Computed properties of Ge3C (Cm)

This crystal was modelled from Ge3Si (Cm; itself made from Ge by substitution) by replacing Si by C.

We optimised the atoms and lattice with plane-wave PBE in our DFT code, keeping the symmetry. For comparison we relaxed it with the machine-learned potential PET-OMat-S.

Computing times, on virtual CPUs of a shared Intel Xeon (Granite Rapids) server
Method | k-points | One run
PBE (our DFT code) | 7×7×3 | 3.3 min on 1 CPU
r2SCAN+SOC (our DFT code) | 7×7×3 | 17 min on 2 CPUs
HSE03 (our DFT code) | 4×4×2 | 6.9 min on 2 CPUs
PET-OMat-S | n/a | under 1 s on 1 CPU
One run is the wall time to compute the 12-atom cell from scratch, at fixed geometry with those k-points, plus any analysis of its bands, orbitals and charges, which differs between methods.

The formation energy's elemental references include diamond-cubic C.

The crystal is monoclinic, Cm (No. 8), with a = 12.095 Å, b = 3.662 Å, c = 10.561 Å, β = 115.1°. Its sites are C 2a (0.6910, 0, 0.3351), 2a (0.4974, 0, 0.6015), 2a (0.8083, 0, 0.3117); Ge 2a (0.9968, 0, 0.0166), 2a (0.5221, 0, 0.1732), 2a (0.1697, 0, 0.4306), 2a (0.9815, 0, 0.4881), 2a (0.3533, 0, 0.6479), 2a (0.8373, 0, 0.7834), 2a (0.6427, 0, 0.7915), 2a (0.1696, 0, 0.9582), 2a (0.3303, 0, 0.2122).

Method | Formation energy (eV/atom) | Volume per atom (Å³) | Bulk modulus (GPa) | Highest TO phonon at Γ (cm⁻¹)
PBE | 0.462 | 17.65 | 82 | 841
PET-OMat-S | 0.449 | 17.49 | 85 | 846

It has no band gap in PBE. Local-orbital LDA in the program CP2K disagrees on the volume per atom, giving 16.23 Å³.

At 0 K, PBE finds no imaginary vibration at the zone centre. In PBE it is unstable against its elements.